Relaxed structures: Hf5Bi4

Biaxial strain was applied to Hf5Bi4 in the (001) plane. Positive strain is tensile. The atoms and the rest of the lattice relaxed, so that the only stress is the imposed one.

Hf5Bi4 (I4/m), relaxed in PBEsol:
{"group": "I4/m", "cell": {"a": 10.89, "c": 3.805}, "sites": [["Bi", "8h", 0.0506, 0.2931, 0], ["Hf", "2a", 0, 0, 0], ["Hf", "8h", 0.1296, 0.8139, 0.5]]}

Hf5Bi4 (I4/m), relaxed in HSE06:
{"group": "I4/m", "cell": {"a": 11.087, "c": 3.817}, "sites": [["Bi", "8h", 0.0565, 0.2882, 0], ["Hf", "2a", 0, 0, 0], ["Hf", "8h", 0.1245, 0.8114, 0.5]]}

Hf5Bi4 (I4/m), -1.6% biaxial strain in the (001) plane, relaxed in r2SCAN:
{"group": "I4/m", "cell": {"a": 10.888, "c": 3.972}, "sites": [["Bi", "8h", 0.0551, 0.2879, 0], ["Hf", "2a", 0, 0, 0], ["Hf", "8h", 0.1251, 0.8146, 0.5]]}

Hf5Bi4 (I4/m), -1.6% biaxial strain in the (001) plane, relaxed in PBEsol:
{"group": "I4/m", "cell": {"a": 10.717, "c": 3.882}, "sites": [["Bi", "8h", 0.0466, 0.2947, 0], ["Hf", "2a", 0, 0, 0], ["Hf", "8h", 0.1327, 0.8159, 0.5]]}

Hf5Bi4 (I4/m), -1.6% biaxial strain in the (001) plane, relaxed in HSE06:
{"group": "I4/m", "cell": {"a": 10.912, "c": 3.869}, "sites": [["Bi", "8h", 0.0527, 0.2904, 0], ["Hf", "2a", 0, 0, 0], ["Hf", "8h", 0.1278, 0.8125, 0.5]]}

Hf5Bi4 (I4/m), -0.8% biaxial strain in the (001) plane, relaxed in r2SCAN:
{"group": "I4/m", "cell": {"a": 10.976, "c": 3.882}, "sites": [["Bi", "8h", 0.0555, 0.2884, 0], ["Hf", "2a", 0, 0, 0], ["Hf", "8h", 0.125, 0.8132, 0.5]]}

Hf5Bi4 (I4/m), -0.8% biaxial strain in the (001) plane, relaxed in PBEsol:
{"group": "I4/m", "cell": {"a": 10.804, "c": 3.835}, "sites": [["Bi", "8h", 0.0486, 0.2941, 0], ["Hf", "2a", 0, 0, 0], ["Hf", "8h", 0.1312, 0.8147, 0.5]]}

Hf5Bi4 (I4/m), -0.8% biaxial strain in the (001) plane, relaxed in HSE06:
{"group": "I4/m", "cell": {"a": 11.001, "c": 3.839}, "sites": [["Bi", "8h", 0.0546, 0.2894, 0], ["Hf", "2a", 0, 0, 0], ["Hf", "8h", 0.1261, 0.8118, 0.5]]}

Hf5Bi4 (I4/m), +0.8% biaxial strain in the (001) plane, relaxed in r2SCAN:
{"group": "I4/m", "cell": {"a": 11.153, "c": 3.826}, "sites": [["Bi", "8h", 0.0593, 0.286, 0], ["Hf", "2a", 0, 0, 0], ["Hf", "8h", 0.1217, 0.812, 0.5]]}

Hf5Bi4 (I4/m), +0.8% biaxial strain in the (001) plane, relaxed in PBEsol:
{"group": "I4/m", "cell": {"a": 10.979, "c": 3.778}, "sites": [["Bi", "8h", 0.0524, 0.2921, 0], ["Hf", "2a", 0, 0, 0], ["Hf", "8h", 0.1282, 0.8132, 0.5]]}

Hf5Bi4 (I4/m), +0.8% biaxial strain in the (001) plane, relaxed in HSE06:
{"group": "I4/m", "cell": {"a": 11.178, "c": 3.797}, "sites": [["Bi", "8h", 0.0585, 0.2868, 0], ["Hf", "2a", 0, 0, 0], ["Hf", "8h", 0.1227, 0.811, 0.5]]}

Hf5Bi4 (I4/m), +1.6% biaxial strain in the (001) plane, relaxed in r2SCAN:
{"group": "I4/m", "cell": {"a": 11.242, "c": 3.805}, "sites": [["Bi", "8h", 0.0613, 0.2846, 0], ["Hf", "2a", 0, 0, 0], ["Hf", "8h", 0.1198, 0.8117, 0.5]]}

Hf5Bi4 (I4/m), +1.6% biaxial strain in the (001) plane, relaxed in PBEsol:
{"group": "I4/m", "cell": {"a": 11.066, "c": 3.755}, "sites": [["Bi", "8h", 0.0543, 0.2908, 0], ["Hf", "2a", 0, 0, 0], ["Hf", "8h", 0.1266, 0.8126, 0.5]]}

Hf5Bi4 (I4/m), +1.6% biaxial strain in the (001) plane, relaxed in HSE06:
{"group": "I4/m", "cell": {"a": 11.267, "c": 3.781}, "sites": [["Bi", "8h", 0.0604, 0.2852, 0], ["Hf", "2a", 0, 0, 0], ["Hf", "8h", 0.1209, 0.8108, 0.5]]}

Hf5Bi4 (I4/m), +1.6% biaxial strain in the (001) plane, other dimensions held, relaxed in r2SCAN:
{"group": "I4/m", "cell": {"a": 11.242, "c": 3.851}, "sites": [["Bi", "8h", 0.0619, 0.2834, 0], ["Hf", "2a", 0, 0, 0], ["Hf", "8h", 0.119, 0.8121, 0.5]]}

Hf5Bi4 (I4/m), +1.6% biaxial strain in the (001) plane, other dimensions held, relaxed in PBEsol:
{"group": "I4/m", "cell": {"a": 11.066, "c": 3.805}, "sites": [["Bi", "8h", 0.0548, 0.2895, 0], ["Hf", "2a", 0, 0, 0], ["Hf", "8h", 0.1258, 0.813, 0.5]]}

Hf5Bi4 (I4/m), +1.6% biaxial strain in the (001) plane, other dimensions held, relaxed in HSE06:
{"group": "I4/m", "cell": {"a": 11.267, "c": 3.816}, "sites": [["Bi", "8h", 0.0606, 0.2844, 0], ["Hf", "2a", 0, 0, 0], ["Hf", "8h", 0.1206, 0.811, 0.5]]}
